Relaxed structures: GdTaO4

In GdTaO4, one Ta atom in 4 was replaced by V, Nb or Ru. All runs used one cell of 24 atoms, in which the atoms and the lattice relaxed.

V substituting for Ta in GdTaO4 (P2/c), 1 in 4, spin-polarized, relaxed in PBEsol:
24
Lattice="4.487 0 5.2615 -5.1048 5.4598 0.0055 -5.1048 -5.4598 0.0055" pbc="T T T"
O -6.428 -3.083 0.084
O -6.471 2.412 0.07
O -8.987 0.465 0.548
O -3.909 0.47 0.553
Ta -2.725 -3.765 1.343
Gd -5.259 -1.32 1.322
Gd -0.154 -1.276 1.317
Ta -2.689 1.695 1.296
O -6.61 0.47 2.092
O -1.531 0.465 2.097
O -4.091 -3.083 2.56
O -4.048 2.412 2.574
O -1.769 -2.364 2.734
O -1.693 3.064 2.681
O -4.088 -0.559 3.218
O 0.907 -0.451 3.182
Gd -0.442 1.313 3.934
V -3.016 -1.653 3.953
Gd -5.589 1.313 3.972
Ta -3.016 3.782 3.953
O -1.944 -0.559 4.688
O 3.271 -0.451 4.713
O 0.766 -2.395 5.22
O 0.842 3.096 5.167

Nb substituting for Ta in GdTaO4 (P2/c), 1 in 4, spin-polarized, relaxed in PBEsol:
24
Lattice="4.5205 0 5.285 -5.1465 5.4689 0.0085 -5.1465 -5.4689 0.0085" pbc="T T T"
O -6.527 -3.067 0.077
O -6.54 2.402 0.059
O -9.055 0.456 0.554
O -3.912 0.46 0.557
Ta -2.735 -3.782 1.328
Gd -5.303 -1.291 1.332
Gd -0.156 -1.284 1.323
Ta -2.725 1.687 1.328
O -6.694 0.46 2.107
O -1.551 0.456 2.11
O -4.079 -3.067 2.587
O -4.066 2.402 2.604
O -1.711 -2.408 2.704
O -1.706 3.067 2.7
O -4.229 -0.465 3.206
O 0.921 -0.46 3.19
Nb -3.043 -1.666 3.974
Gd -5.628 1.292 3.981
Gd -0.457 1.292 3.968
Ta -3.043 3.782 3.974
O -1.857 -0.465 4.743
O 3.286 -0.46 4.742
O 0.767 -2.402 5.24
O 0.772 3.061 5.236

Ru substituting for Ta in GdTaO4 (P2/c), 1 in 4, spin-polarized, relaxed in PBEsol:
24
Lattice="4.4714 0 5.2465 -5.1383 5.4767 0.0492 -5.1383 -5.4767 0.0492" pbc="T T T"
O -6.524 2.393 0.085
O -3.738 3.145 0.054
O -3.96 0.485 0.6
O -9.074 0.514 0.678
Gd -0.167 -1.247 1.324
Ta -2.764 1.723 1.334
Ta -2.708 -3.754 1.363
Gd -5.305 -1.302 1.373
O -6.65 0.485 2.146
O -1.536 0.514 2.068
O -1.734 -2.331 2.643
O -4.056 -3.117 2.712
O -4.086 2.393 2.662
O -1.735 3.091 2.68
O -4.193 -0.531 3.235
O 0.876 -0.47 3.213
Ru -3.069 -1.801 3.996
Gd -5.613 1.271 4.034
Gd -0.526 1.271 3.959
Ta -3.069 3.772 3.996
O 3.262 -0.47 4.681
O -1.945 -0.531 4.757
O -2.083 -3.117 5.28
O 0.735 -2.386 5.264
